Relaxed structures: Nb2GaC

In Nb2GaC, one Ga atom in 8 was replaced by Mg or Pt. All runs used one cell of 32 atoms, in which the atoms and the lattice relaxed.

Mg substituting for Ga in Nb2GaC (P63/mmc), 1 in 8, relaxed in r2SCAN:
{"group": "P-6m2", "cell": {"a": 6.267, "c": 13.726}, "sites": [["C", "2h", "1/3", "2/3", 0.2531], ["C", "6n", 0.3351, 0.1676, 0.2523], ["Ga", "1f", "2/3", "1/3", 0.5], ["Ga", "3j", 0.0084, 0.5042, 0], ["Ga", "3k", 0.1655, 0.331, 0.5], ["Mg", "1a", 0, 0, 0], ["Nb", "2g", 0, 0, 0.3415], ["Nb", "2i", "2/3", "1/3", 0.1609], ["Nb", "6n", 0.1678, 0.3355, 0.165], ["Nb", "6n", 0.5006, 0.0013, 0.3422]]}

Mg substituting for Ga in Nb2GaC (P63/mmc), 1 in 8, relaxed in PBEsol:
{"group": "P-6m2", "cell": {"a": 6.232, "c": 13.622}, "sites": [["C", "2h", "1/3", "2/3", 0.2531], ["C", "6n", 0.335, 0.1675, 0.2522], ["Ga", "1f", "2/3", "1/3", 0.5], ["Ga", "3j", 0.0077, 0.5039, 0], ["Ga", "3k", 0.1655, 0.331, 0.5], ["Mg", "1a", 0, 0, 0], ["Nb", "2g", 0, 0, 0.3412], ["Nb", "2i", "2/3", "1/3", 0.1614], ["Nb", "6n", 0.1678, 0.3357, 0.1652], ["Nb", "6n", 0.5006, 0.0012, 0.3419]]}

Mg substituting for Ga in Nb2GaC (P63/mmc), 1 in 8, relaxed in r2SCAN+SOC:
{"group": "P-6m2", "cell": {"a": 6.268, "c": 13.725}, "sites": [["C", "2h", "1/3", "2/3", 0.2531], ["C", "6n", 0.3351, 0.1676, 0.2523], ["Ga", "1f", "2/3", "1/3", 0.5], ["Ga", "3j", 0.0085, 0.5043, 0], ["Ga", "3k", 0.1655, 0.331, 0.5], ["Mg", "1a", 0, 0, 0], ["Nb", "2g", 0, 0, 0.3415], ["Nb", "2i", "2/3", "1/3", 0.1609], ["Nb", "6n", 0.1678, 0.3355, 0.165], ["Nb", "6n", 0.5006, 0.0013, 0.3422]]}

Mg substituting for Ga in Nb2GaC (P63/mmc), 1 in 8, relaxed in HSE06:
{"group": "P-6m2", "cell": {"a": 6.237, "c": 13.707}, "sites": [["C", "2h", "1/3", "2/3", 0.253], ["C", "6n", 0.335, 0.1675, 0.2522], ["Ga", "1f", "2/3", "1/3", 0.5], ["Ga", "3j", 0.0078, 0.5039, 0], ["Ga", "3k", 0.1655, 0.331, 0.5], ["Mg", "1a", 0, 0, 0], ["Nb", "2g", 0, 0, 0.3406], ["Nb", "2i", "2/3", "1/3", 0.1619], ["Nb", "6n", 0.1677, 0.3354, 0.1657], ["Nb", "6n", 0.5006, 0.0012, 0.3412]]}

Pt substituting for Ga in Nb2GaC (P63/mmc), 1 in 8, relaxed in r2SCAN:
{"group": "P-6m2", "cell": {"a": 6.293, "c": 13.535}, "sites": [["C", "2h", "1/3", "2/3", 0.2494], ["C", "6n", 0.3351, 0.1676, 0.25], ["Ga", "1f", "2/3", "1/3", 0.5], ["Ga", "3j", 0.5043, 0.0085, 0], ["Ga", "3k", 0.1632, 0.3263, 0.5], ["Nb", "2g", 0, 0, 0.338], ["Nb", "2i", "2/3", "1/3", 0.1624], ["Nb", "6n", 0.0004, 0.5002, 0.3406], ["Nb", "6n", 0.1662, 0.3325, 0.1615], ["Pt", "1a", 0, 0, 0]]}

Pt substituting for Ga in Nb2GaC (P63/mmc), 1 in 8, relaxed in PBEsol:
{"group": "P-6m2", "cell": {"a": 6.249, "c": 13.462}, "sites": [["C", "2h", "1/3", "2/3", 0.2495], ["C", "6n", 0.3348, 0.1674, 0.2501], ["Ga", "1f", "2/3", "1/3", 0.5], ["Ga", "3j", 0.5038, 0.0075, 0], ["Ga", "3k", 0.1639, 0.3277, 0.5], ["Nb", "2g", 0, 0, 0.3382], ["Nb", "2i", "2/3", "1/3", 0.1622], ["Nb", "6n", 0.0003, 0.5002, 0.3401], ["Nb", "6n", 0.1661, 0.3322, 0.1617], ["Pt", "1a", 0, 0, 0]]}

Pt substituting for Ga in Nb2GaC (P63/mmc), 1 in 8, relaxed in r2SCAN+SOC:
{"group": "P-6m2", "cell": {"a": 6.292, "c": 13.535}, "sites": [["C", "2h", "1/3", "2/3", 0.2493], ["C", "6n", 0.335, 0.1675, 0.25], ["Ga", "1f", "2/3", "1/3", 0.5], ["Ga", "3j", 0.5043, 0.0086, 0], ["Ga", "3k", 0.1633, 0.3266, 0.5], ["Nb", "2g", 0, 0, 0.3381], ["Nb", "2i", "2/3", "1/3", 0.1624], ["Nb", "6n", 0.0005, 0.5002, 0.3406], ["Nb", "6n", 0.1662, 0.3323, 0.1614], ["Pt", "1a", 0, 0, 0]]}

Pt substituting for Ga in Nb2GaC (P63/mmc), 1 in 8, relaxed in HSE06:
{"group": "P-6m2", "cell": {"a": 6.26, "c": 13.537}, "sites": [["C", "2h", "1/3", "2/3", 0.2493], ["C", "6n", 0.3352, 0.1676, 0.2499], ["Ga", "1f", "2/3", "1/3", 0.5], ["Ga", "3j", 0.5039, 0.0079, 0], ["Ga", "3k", 0.1632, 0.3264, 0.5], ["Nb", "2g", 0, 0, 0.3367], ["Nb", "2i", "2/3", "1/3", 0.1632], ["Nb", "6n", 0.0003, 0.5001, 0.3396], ["Nb", "6n", 0.1663, 0.3326, 0.1626], ["Pt", "1a", 0, 0, 0]]}
